Relaxed structures: HfRu2FeC

In HfRu2FeC, one Hf atom in 6 was replaced by Zr or Nb. All runs used one cell of 30 atoms, in which the atoms and the lattice relaxed.

HfRu2FeC (P2/m), relaxed in r2SCAN:
{"group": "P2/m", "cell": {"a": 3.834, "b": 4.054, "c": 4.054, "beta": 90.03}, "sites": [["C", "1h", 0.5, 0.5, 0.5], ["Fe", "1f", 0, 0.5, 0.5], ["Hf", "1a", 0, 0, 0], ["Ru", "1e", 0.5, 0.5, 0], ["Ru", "1g", 0.5, 0, 0.5]]}

HfRu2FeC (P2/m), relaxed in PBEsol:
{"group": "P2/m", "cell": {"a": 3.822, "b": 4.031, "c": 4.031, "beta": 90.02}, "sites": [["C", "1h", 0.5, 0.5, 0.5], ["Fe", "1f", 0, 0.5, 0.5], ["Hf", "1a", 0, 0, 0], ["Ru", "1e", 0.5, 0.5, 0], ["Ru", "1g", 0.5, 0, 0.5]]}

HfRu2FeC (P2/m), relaxed in HSE06:
{"group": "P2/m", "cell": {"a": 3.833, "b": 4.025, "c": 4.025, "beta": 90.02}, "sites": [["C", "1h", 0.5, 0.5, 0.5], ["Fe", "1f", 0, 0.5, 0.5], ["Hf", "1a", 0, 0, 0], ["Ru", "1e", 0.5, 0.5, 0], ["Ru", "1g", 0.5, 0, 0.5]]}

Zr substituting for Hf in HfRu2FeC (P2/m), 1 in 6, relaxed in r2SCAN:
{"group": "C2/m", "cell": {"a": 11.165, "b": 8.112, "c": 8.682, "beta": 105.55}, "sites": [["C", "4e", 0.25, 0.25, 0], ["C", "8j", 0.0833, 0.2499, 0.3332], ["Fe", "4h", 0, 0.2503, 0.5], ["Fe", "8j", 0.1668, 0.2503, 0.1669], ["Hf", "2b", 0, 0.5, 0], ["Hf", "4i", 0.1668, 0, 0.6667], ["Hf", "4i", 0.1668, 0.5, 0.6666], ["Ru", "4f", 0.25, 0.25, 0.5], ["Ru", "4i", 0.0833, 0.5, 0.3336], ["Ru", "4i", 0.0833, 0, 0.3344], ["Ru", "4i", 0.2495, 0.5, 0.0002], ["Ru", "8j", 0.0836, 0.2506, 0.8328], ["Zr", "2a", 0, 0, 0]]}

Zr substituting for Hf in HfRu2FeC (P2/m), 1 in 6, relaxed in PBEsol:
{"group": "C2/m", "cell": {"a": 11.113, "b": 8.064, "c": 8.647, "beta": 105.68}, "sites": [["C", "4e", 0.25, 0.25, 0], ["C", "8j", 0.0833, 0.25, 0.3332], ["Fe", "4h", 0, 0.2503, 0.5], ["Fe", "8j", 0.1667, 0.2502, 0.1668], ["Hf", "2b", 0, 0.5, 0], ["Hf", "4i", 0.1667, 0, 0.6667], ["Hf", "4i", 0.1668, 0.5, 0.6667], ["Ru", "4f", 0.25, 0.25, 0.5], ["Ru", "4i", 0.0833, 0.5, 0.3335], ["Ru", "4i", 0.0833, 0, 0.3342], ["Ru", "4i", 0.2496, 0.5, 0.0002], ["Ru", "8j", 0.0835, 0.2505, 0.8329], ["Zr", "2a", 0, 0, 0]]}

Zr substituting for Hf in HfRu2FeC (P2/m), 1 in 6, relaxed in HSE06:
{"group": "C2/m", "cell": {"a": 11.118, "b": 8.051, "c": 8.663, "beta": 105.91}, "sites": [["C", "4e", 0.25, 0.25, 0], ["C", "8j", 0.0833, 0.25, 0.3332], ["Fe", "4h", 0, 0.2502, 0.5], ["Fe", "8j", 0.1667, 0.2501, 0.1668], ["Hf", "2b", 0, 0.5, 0], ["Hf", "4i", 0.1667, 0, 0.6667], ["Hf", "4i", 0.1668, 0.5, 0.6667], ["Ru", "4f", 0.25, 0.25, 0.5], ["Ru", "4i", 0.0833, 0, 0.3339], ["Ru", "4i", 0.0833, 0.5, 0.3335], ["Ru", "4i", 0.2498, 0.5, 0.0001], ["Ru", "8j", 0.0835, 0.2503, 0.833], ["Zr", "2a", 0, 0, 0]]}

Nb substituting for Hf in HfRu2FeC (P2/m), 1 in 6, relaxed in r2SCAN:
{"group": "C2/m", "cell": {"a": 11.142, "b": 8.098, "c": 8.661, "beta": 105.51}, "sites": [["C", "4e", 0.25, 0.25, 0], ["C", "8j", 0.0834, 0.2504, 0.3337], ["Fe", "4h", 0, 0.2494, 0.5], ["Fe", "8j", 0.1637, 0.2453, 0.1637], ["Hf", "2b", 0, 0.5, 0], ["Hf", "4i", 0.1663, 0.5, 0.6663], ["Hf", "4i", 0.1664, 0, 0.6655], ["Nb", "2a", 0, 0, 0], ["Ru", "4f", 0.25, 0.25, 0.5], ["Ru", "4i", 0.0819, 0, 0.3289], ["Ru", "4i", 0.083, 0.5, 0.3323], ["Ru", "4i", 0.2474, 0, 0.9995], ["Ru", "8j", 0.0826, 0.2464, 0.8354]]}

Nb substituting for Hf in HfRu2FeC (P2/m), 1 in 6, relaxed in PBEsol:
{"group": "C2/m", "cell": {"a": 11.092, "b": 8.051, "c": 8.629, "beta": 105.65}, "sites": [["C", "4e", 0.25, 0.25, 0], ["C", "8j", 0.0834, 0.2503, 0.3337], ["Fe", "4h", 0, 0.2494, 0.5], ["Fe", "8j", 0.1638, 0.2454, 0.1638], ["Hf", "2b", 0, 0.5, 0], ["Hf", "4i", 0.1662, 0.5, 0.6663], ["Hf", "4i", 0.1664, 0, 0.6654], ["Nb", "2a", 0, 0, 0], ["Ru", "4f", 0.25, 0.25, 0.5], ["Ru", "4i", 0.082, 0, 0.329], ["Ru", "4i", 0.0831, 0.5, 0.3324], ["Ru", "4i", 0.2475, 0, 0.9996], ["Ru", "8j", 0.0826, 0.2466, 0.8354]]}

Nb substituting for Hf in HfRu2FeC (P2/m), 1 in 6, relaxed in HSE06:
{"group": "C2/m", "cell": {"a": 11.092, "b": 8.037, "c": 8.642, "beta": 105.85}, "sites": [["C", "4e", 0.25, 0.25, 0], ["C", "8j", 0.0834, 0.2504, 0.3337], ["Fe", "4h", 0, 0.2491, 0.5], ["Fe", "8j", 0.1643, 0.2461, 0.164], ["Hf", "2b", 0, 0.5, 0], ["Hf", "4i", 0.166, 0.5, 0.6662], ["Hf", "4i", 0.1663, 0, 0.6656], ["Nb", "2a", 0, 0, 0], ["Ru", "4f", 0.25, 0.25, 0.5], ["Ru", "4i", 0.082, 0, 0.3282], ["Ru", "4i", 0.0831, 0.5, 0.3321], ["Ru", "4i", 0.247, 0, 0.9999], ["Ru", "8j", 0.0824, 0.2462, 0.8359]]}
